Relaxed structures: In3P2As

One point defect at a time was put into In3P2As: In vacancy (next to 4 P); As-on-In antisite (next to 3 As and 1 P); As vacancy. The perfect cell has 24 atoms. Its lattice was held, and the atoms relaxed.

A neutral In vacancy (next to 4 P) in In3P2As (P3m1), 24-atom cell, relaxed in PBEsol:
{"group": "P3m1", "cell": {"a": 8.409, "c": 10.298}, "sites": [["As", "1c", "2/3", "1/3", 0.4122], ["As", "3d", 0.1644, 0.3288, 0.4206], ["In", "1b", "1/3", "2/3", 0.3283], ["In", "1c", "2/3", "1/3", 0.6725], ["In", "3d", 0.1608, 0.3215, 0.6814], ["In", "3d", 0.3304, 0.1652, 0.3138], ["In", "3d", 0.5037, 0.0075, 0.0043], ["P", "1a", 0, 0, 0.7825], ["P", "1b", "1/3", "2/3", 0.0794], ["P", "3d", 0.0008, 0.5004, 0.753], ["P", "3d", 0.3102, 0.1551, 0.0686]]}

A neutral As-on-In antisite (next to 3 As and 1 P) in In3P2As (P3m1), 24-atom cell, relaxed in PBEsol:
{"group": "P3m1", "cell": {"a": 8.409, "c": 10.298}, "sites": [["As", "1b", "1/3", "2/3", 0.3272], ["As", "1c", "2/3", "1/3", 0.4191], ["As", "3d", 0.1679, 0.3357, 0.4166], ["In", "1a", 0, 0, 0.9994], ["In", "1c", "2/3", "1/3", 0.6744], ["In", "3d", 0.0005, 0.5003, 0.0008], ["In", "3d", 0.1669, 0.3338, 0.6732], ["In", "3d", 0.335, 0.1675, 0.3258], ["P", "1a", 0, 0, 0.7519], ["P", "1b", "1/3", "2/3", 0.0824], ["P", "3d", 0.0004, 0.5002, 0.7529], ["P", "3d", 0.3331, 0.1665, 0.0793]]}
